Relaxed structures: Cd6SeTe5

In Cd6SeTe5, every Cd atom was replaced by Zn or Hg. Each began in the structure of Cd6SeTe5, and the atoms and the lattice relaxed within its symmetry.

Cd6SeTe5 (P3m1), relaxed in r2SCAN (our DFT code):
{"group": "P3m1", "cell": {"a": 4.586, "c": 22.518}, "sites": [["Cd", "1b", "1/3", "2/3", 0.3351], ["Cd", "1b", "1/3", "2/3", 0.675], ["Cd", "1b", "1/3", "2/3", 0.9952], ["Cd", "1c", "2/3", "1/3", 0.1651], ["Cd", "1c", "2/3", "1/3", 0.505], ["Cd", "1c", "2/3", "1/3", 0.825], ["Se", "1b", "1/3", "2/3", 0.7932], ["Te", "1b", "1/3", "2/3", 0.1213], ["Te", "1b", "1/3", "2/3", 0.4612], ["Te", "1c", "2/3", "1/3", 0.2912], ["Te", "1c", "2/3", "1/3", 0.6311], ["Te", "1c", "2/3", "1/3", 0.9515]]}

Cd6SeTe5 (P3m1), relaxed in r2SCAN0 (our DFT code):
{"group": "P3m1", "cell": {"a": 4.565, "c": 22.42}, "sites": [["Cd", "1b", "1/3", "2/3", 0.3351], ["Cd", "1b", "1/3", "2/3", 0.6749], ["Cd", "1b", "1/3", "2/3", 0.9952], ["Cd", "1c", "2/3", "1/3", 0.1651], ["Cd", "1c", "2/3", "1/3", 0.5049], ["Cd", "1c", "2/3", "1/3", 0.8251], ["Se", "1b", "1/3", "2/3", 0.7931], ["Te", "1b", "1/3", "2/3", 0.1214], ["Te", "1b", "1/3", "2/3", 0.4612], ["Te", "1c", "2/3", "1/3", 0.2913], ["Te", "1c", "2/3", "1/3", 0.6311], ["Te", "1c", "2/3", "1/3", 0.9516]]}

Cd6SeTe5 (P3m1), relaxed in LDA (CP2K):
{"group": "P3m1", "cell": {"a": 4.509, "c": 22.181}, "sites": [["Cd", "1b", "1/3", "2/3", 0.3352], ["Cd", "1b", "1/3", "2/3", 0.6749], ["Cd", "1b", "1/3", "2/3", 0.9954], ["Cd", "1c", "2/3", "1/3", 0.1653], ["Cd", "1c", "2/3", "1/3", 0.5051], ["Cd", "1c", "2/3", "1/3", 0.8251], ["Se", "1b", "1/3", "2/3", 0.7932], ["Te", "1b", "1/3", "2/3", 0.1213], ["Te", "1b", "1/3", "2/3", 0.4611], ["Te", "1c", "2/3", "1/3", 0.2912], ["Te", "1c", "2/3", "1/3", 0.6309], ["Te", "1c", "2/3", "1/3", 0.9515]]}

Zn6SeTe5 (P3m1), relaxed in r2SCAN (our DFT code):
{"group": "P3m1", "cell": {"a": 4.265, "c": 21.035}, "sites": [["Se", "1b", "1/3", "2/3", 0.792], ["Te", "1b", "1/3", "2/3", 0.1215], ["Te", "1b", "1/3", "2/3", 0.461], ["Te", "1c", "2/3", "1/3", 0.2912], ["Te", "1c", "2/3", "1/3", 0.6307], ["Te", "1c", "2/3", "1/3", 0.9518], ["Zn", "1b", "1/3", "2/3", 0.3352], ["Zn", "1b", "1/3", "2/3", 0.6749], ["Zn", "1b", "1/3", "2/3", 0.9957], ["Zn", "1c", "2/3", "1/3", 0.1654], ["Zn", "1c", "2/3", "1/3", 0.5049], ["Zn", "1c", "2/3", "1/3", 0.8256]]}

Zn6SeTe5 (P3m1), relaxed in HSE06 (our DFT code):
{"group": "P3m1", "cell": {"a": 4.288, "c": 21.128}, "sites": [["Se", "1b", "1/3", "2/3", 0.7921], ["Te", "1b", "1/3", "2/3", 0.1216], ["Te", "1b", "1/3", "2/3", 0.4611], ["Te", "1c", "2/3", "1/3", 0.2913], ["Te", "1c", "2/3", "1/3", 0.6307], ["Te", "1c", "2/3", "1/3", 0.9519], ["Zn", "1b", "1/3", "2/3", 0.3351], ["Zn", "1b", "1/3", "2/3", 0.6749], ["Zn", "1b", "1/3", "2/3", 0.9956], ["Zn", "1c", "2/3", "1/3", 0.1653], ["Zn", "1c", "2/3", "1/3", 0.5048], ["Zn", "1c", "2/3", "1/3", 0.8255]]}

Zn6SeTe5 (P3m1), relaxed in r2SCAN0 (our DFT code):
{"group": "P3m1", "cell": {"a": 4.26, "c": 21.008}, "sites": [["Se", "1b", "1/3", "2/3", 0.7921], ["Te", "1b", "1/3", "2/3", 0.1215], ["Te", "1b", "1/3", "2/3", 0.461], ["Te", "1c", "2/3", "1/3", 0.2913], ["Te", "1c", "2/3", "1/3", 0.6308], ["Te", "1c", "2/3", "1/3", 0.9518], ["Zn", "1b", "1/3", "2/3", 0.3351], ["Zn", "1b", "1/3", "2/3", 0.675], ["Zn", "1b", "1/3", "2/3", 0.9956], ["Zn", "1c", "2/3", "1/3", 0.1654], ["Zn", "1c", "2/3", "1/3", 0.5049], ["Zn", "1c", "2/3", "1/3", 0.8255]]}

Zn6SeTe5 (P3m1), relaxed in LDA (CP2K):
{"group": "P3m1", "cell": {"a": 4.202, "c": 20.737}, "sites": [["Se", "1b", "1/3", "2/3", 0.7922], ["Te", "1b", "1/3", "2/3", 0.1214], ["Te", "1b", "1/3", "2/3", 0.461], ["Te", "1c", "2/3", "1/3", 0.2912], ["Te", "1c", "2/3", "1/3", 0.6308], ["Te", "1c", "2/3", "1/3", 0.9517], ["Zn", "1b", "1/3", "2/3", 0.3352], ["Zn", "1b", "1/3", "2/3", 0.675], ["Zn", "1b", "1/3", "2/3", 0.9956], ["Zn", "1c", "2/3", "1/3", 0.1654], ["Zn", "1c", "2/3", "1/3", 0.505], ["Zn", "1c", "2/3", "1/3", 0.8254]]}

Hg6SeTe5 (P3m1), relaxed in r2SCAN (our DFT code):
{"group": "P3m1", "cell": {"a": 4.599, "c": 22.638}, "sites": [["Hg", "1b", "1/3", "2/3", 0.3353], ["Hg", "1b", "1/3", "2/3", 0.674], ["Hg", "1b", "1/3", "2/3", 0.9957], ["Hg", "1c", "2/3", "1/3", 0.1655], ["Hg", "1c", "2/3", "1/3", 0.505], ["Hg", "1c", "2/3", "1/3", 0.8256], ["Se", "1b", "1/3", "2/3", 0.7927], ["Te", "1b", "1/3", "2/3", 0.1216], ["Te", "1b", "1/3", "2/3", 0.4608], ["Te", "1c", "2/3", "1/3", 0.2912], ["Te", "1c", "2/3", "1/3", 0.6304], ["Te", "1c", "2/3", "1/3", 0.9521]]}

Hg6SeTe5 (P3m1), relaxed in r2SCAN0 (our DFT code):
{"group": "P3m1", "cell": {"a": 4.564, "c": 22.379}, "sites": [["Hg", "1b", "1/3", "2/3", 0.3348], ["Hg", "1b", "1/3", "2/3", 0.6727], ["Hg", "1b", "1/3", "2/3", 0.9961], ["Hg", "1c", "2/3", "1/3", 0.1655], ["Hg", "1c", "2/3", "1/3", 0.5041], ["Hg", "1c", "2/3", "1/3", 0.8268], ["Se", "1b", "1/3", "2/3", 0.7925], ["Te", "1b", "1/3", "2/3", 0.122], ["Te", "1b", "1/3", "2/3", 0.4609], ["Te", "1c", "2/3", "1/3", 0.2914], ["Te", "1c", "2/3", "1/3", 0.6304], ["Te", "1c", "2/3", "1/3", 0.9528]]}

Hg6SeTe5 (P3m1), held on the lattice of Cd6SeTe5, relaxed in r2SCAN (our DFT code):
{"group": "P3m1", "cell": {"a": 4.586, "c": 22.518}, "sites": [["Hg", "1b", "1/3", "2/3", 0.3352], ["Hg", "1b", "1/3", "2/3", 0.674], ["Hg", "1b", "1/3", "2/3", 0.9956], ["Hg", "1c", "2/3", "1/3", 0.1654], ["Hg", "1c", "2/3", "1/3", 0.505], ["Hg", "1c", "2/3", "1/3", 0.8254], ["Se", "1b", "1/3", "2/3", 0.7929], ["Te", "1b", "1/3", "2/3", 0.1216], ["Te", "1b", "1/3", "2/3", 0.4609], ["Te", "1c", "2/3", "1/3", 0.2913], ["Te", "1c", "2/3", "1/3", 0.6305], ["Te", "1c", "2/3", "1/3", 0.9521]]}

Hg6SeTe5 (P3m1), held on the lattice of Cd6SeTe5, relaxed in PBEsol (our DFT code):
{"group": "P3m1", "cell": {"a": 4.539, "c": 22.29}, "sites": [["Hg", "1b", "1/3", "2/3", 0.3352], ["Hg", "1b", "1/3", "2/3", 0.674], ["Hg", "1b", "1/3", "2/3", 0.9957], ["Hg", "1c", "2/3", "1/3", 0.1654], ["Hg", "1c", "2/3", "1/3", 0.5049], ["Hg", "1c", "2/3", "1/3", 0.8253], ["Se", "1b", "1/3", "2/3", 0.7931], ["Te", "1b", "1/3", "2/3", 0.1217], ["Te", "1b", "1/3", "2/3", 0.4609], ["Te", "1c", "2/3", "1/3", 0.2913], ["Te", "1c", "2/3", "1/3", 0.6305], ["Te", "1c", "2/3", "1/3", 0.9521]]}

Hg6SeTe5 (P3m1), held on the lattice of Cd6SeTe5, relaxed in r2SCAN0 (our DFT code):
{"group": "P3m1", "cell": {"a": 4.565, "c": 22.419}, "sites": [["Hg", "1b", "1/3", "2/3", 0.3349], ["Hg", "1b", "1/3", "2/3", 0.6727], ["Hg", "1b", "1/3", "2/3", 0.9962], ["Hg", "1c", "2/3", "1/3", 0.1656], ["Hg", "1c", "2/3", "1/3", 0.5042], ["Hg", "1c", "2/3", "1/3", 0.8268], ["Se", "1b", "1/3", "2/3", 0.7924], ["Te", "1b", "1/3", "2/3", 0.122], ["Te", "1b", "1/3", "2/3", 0.4608], ["Te", "1c", "2/3", "1/3", 0.2914], ["Te", "1c", "2/3", "1/3", 0.6303], ["Te", "1c", "2/3", "1/3", 0.9528]]}
